Relaxed structures: LaGe5

In LaGe5, one Ge atom in 20 (10-fold site) was replaced by Al or Sn. All runs used one cell of 24 atoms, in which the atoms and the lattice relaxed.

LaGe5 (Immm), relaxed in HSE06:
{"group": "Immm", "cell": {"a": 4.001, "b": 6.313, "c": 9.994}, "sites": [["Ge", "2d", 0, 0.5, 0], ["Ge", "8l", 0, 0.1997, 0.3274], ["La", "2a", 0, 0, 0]]}

LaGe5 (Immm), relaxed in HISS:
{"group": "Immm", "cell": {"a": 3.978, "b": 6.295, "c": 10.011}, "sites": [["Ge", "2d", 0, 0.5, 0], ["Ge", "8l", 0, 0.1984, 0.3259], ["La", "2a", 0, 0, 0]]}

Al substituting for Ge (10-fold site) in LaGe5 (Immm), 1 in 20, relaxed in r2SCAN:
{"group": "Fmmm", "cell": {"a": 7.92, "b": 12.728, "c": 20.097}, "sites": [["Al", "4b", 0, 0, 0.5], ["Ge", "4a", 0, 0, 0], ["Ge", "8f", 0.25, 0.25, 0.25], ["Ge", "16m", 0, 0.1494, 0.1619], ["Ge", "16m", 0, 0.1536, 0.3356], ["Ge", "32p", 0.245, 0.0986, 0.4147], ["La", "8d", 0.25, 0, 0.25], ["La", "8h", 0, 0.2439, 0]]}

Al substituting for Ge (10-fold site) in LaGe5 (Immm), 1 in 20, relaxed in PBEsol:
{"group": "Fmmm", "cell": {"a": 7.935, "b": 12.614, "c": 19.602}, "sites": [["Al", "4b", 0, 0, 0.5], ["Ge", "4a", 0, 0, 0], ["Ge", "8f", 0.25, 0.25, 0.25], ["Ge", "16m", 0, 0.1481, 0.1637], ["Ge", "16m", 0, 0.1513, 0.3344], ["Ge", "32p", 0.2459, 0.1004, 0.4158], ["La", "8d", 0.25, 0, 0.25], ["La", "8h", 0, 0.2447, 0]]}

Al substituting for Ge (10-fold site) in LaGe5 (Immm), 1 in 20, relaxed in HSE06:
{"group": "Fmmm", "cell": {"a": 7.95, "b": 12.691, "c": 19.971}, "sites": [["Al", "4b", 0, 0, 0.5], ["Ge", "4a", 0, 0, 0], ["Ge", "8f", 0.25, 0.25, 0.25], ["Ge", "16m", 0, 0.1491, 0.1625], ["Ge", "16m", 0, 0.1522, 0.3354], ["Ge", "32p", 0.2461, 0.0995, 0.4148], ["La", "8d", 0.25, 0, 0.25], ["La", "8h", 0, 0.2441, 0]]}

Al substituting for Ge (10-fold site) in LaGe5 (Immm), 1 in 20, relaxed in HISS:
{"group": "Fmmm", "cell": {"a": 7.903, "b": 12.654, "c": 20.004}, "sites": [["Al", "4b", 0, 0, 0.5], ["Ge", "4a", 0, 0, 0], ["Ge", "8f", 0.25, 0.25, 0.25], ["Ge", "16m", 0, 0.1494, 0.1616], ["Ge", "16m", 0, 0.1531, 0.3362], ["Ge", "32p", 0.2461, 0.0988, 0.4141], ["La", "8d", 0.25, 0, 0.25], ["La", "8h", 0, 0.2439, 0]]}

Sn substituting for Ge (10-fold site) in LaGe5 (Immm), 1 in 20, relaxed in r2SCAN:
{"group": "Fmmm", "cell": {"a": 8.019, "b": 12.713, "c": 20.276}, "sites": [["Ge", "4a", 0, 0, 0], ["Ge", "8f", 0.25, 0.25, 0.25], ["Ge", "16m", 0, 0.1501, 0.3369], ["Ge", "16m", 0, 0.1525, 0.1654], ["Ge", "32p", 0.246, 0.0997, 0.089], ["La", "8d", 0.25, 0, 0.25], ["La", "8h", 0, 0.2441, 0], ["Sn", "4b", 0, 0, 0.5]]}

Sn substituting for Ge (10-fold site) in LaGe5 (Immm), 1 in 20, relaxed in PBEsol:
{"group": "Fmmm", "cell": {"a": 8.02, "b": 12.604, "c": 19.765}, "sites": [["Ge", "4a", 0, 0, 0], ["Ge", "8f", 0.25, 0.25, 0.25], ["Ge", "16m", 0, 0.1481, 0.3356], ["Ge", "16m", 0, 0.1509, 0.1672], ["Ge", "32p", 0.2451, 0.1016, 0.0877], ["La", "8d", 0.25, 0, 0.25], ["La", "8h", 0, 0.2453, 0], ["Sn", "4b", 0, 0, 0.5]]}

Sn substituting for Ge (10-fold site) in LaGe5 (Immm), 1 in 20, relaxed in HSE06:
{"group": "Fmmm", "cell": {"a": 8.052, "b": 12.681, "c": 20.101}, "sites": [["Ge", "4a", 0, 0, 0], ["Ge", "8f", 0.25, 0.25, 0.25], ["Ge", "16m", 0, 0.1493, 0.3366], ["Ge", "16m", 0, 0.1516, 0.1659], ["Ge", "32p", 0.2457, 0.1006, 0.0886], ["La", "8d", 0.25, 0, 0.25], ["La", "8h", 0, 0.2445, 0], ["Sn", "4b", 0, 0, 0.5]]}

Sn substituting for Ge (10-fold site) in LaGe5 (Immm), 1 in 20, relaxed in HISS:
{"group": "Fmmm", "cell": {"a": 8.007, "b": 12.643, "c": 20.141}, "sites": [["Ge", "4a", 0, 0, 0], ["Ge", "8f", 0.25, 0.25, 0.25], ["Ge", "16m", 0, 0.1498, 0.3373], ["Ge", "16m", 0, 0.1525, 0.1651], ["Ge", "32p", 0.2459, 0.0998, 0.0893], ["La", "8d", 0.25, 0, 0.25], ["La", "8h", 0, 0.2443, 0], ["Sn", "4b", 0, 0, 0.5]]}
